Relaxed structures: AlGaP2

The amount of Fe in AlGaP2 was varied, by putting it in place of one Al atom in cells of 40 and 16 atoms. In each cell the atoms and the lattice relaxed.

Fe substituting for Al in AlGaP2 (P-4m2), 10% Fe, spin-polarized, relaxed in LDA:
{"group": "I-4", "cell": {"a": 12.073, "c": 10.801}, "sites": [["Al", "2b", 0, 0, 0.5], ["Al", "8g", 0.099, 0.3003, 0.4996], ["Al", "8g", 0.1002, 0.2975, 0.9996], ["Fe", "2a", 0, 0, 0], ["Ga", "2c", 0, 0.5, 0.25], ["Ga", "2d", 0, 0.5, 0.75], ["Ga", "8g", 0.0989, 0.8007, 0.7517], ["Ga", "8g", 0.1001, 0.8013, 0.2485], ["P", "8g", 0.0479, 0.1428, 0.8798], ["P", "8g", 0.0495, 0.6503, 0.1251], ["P", "8g", 0.0498, 0.1499, 0.3739], ["P", "8g", 0.0512, 0.6501, 0.6259], ["P", "8g", 0.249, 0.2503, 0.6256]]}

Fe substituting for Al in AlGaP2 (P-4m2), 25% Fe, spin-polarized, relaxed in LDA:
{"group": "I-4m2", "cell": {"a": 7.572, "c": 10.683}, "sites": [["Al", "2b", 0, 0, 0.5], ["Al", "4f", 0, 0.5, 0.5001], ["Fe", "2a", 0, 0, 0], ["Ga", "8h", 0.2495, 0.2505, 0.25], ["P", "8i", 0, 0.2325, 0.1168], ["P", "8i", 0, 0.2498, 0.6256]]}
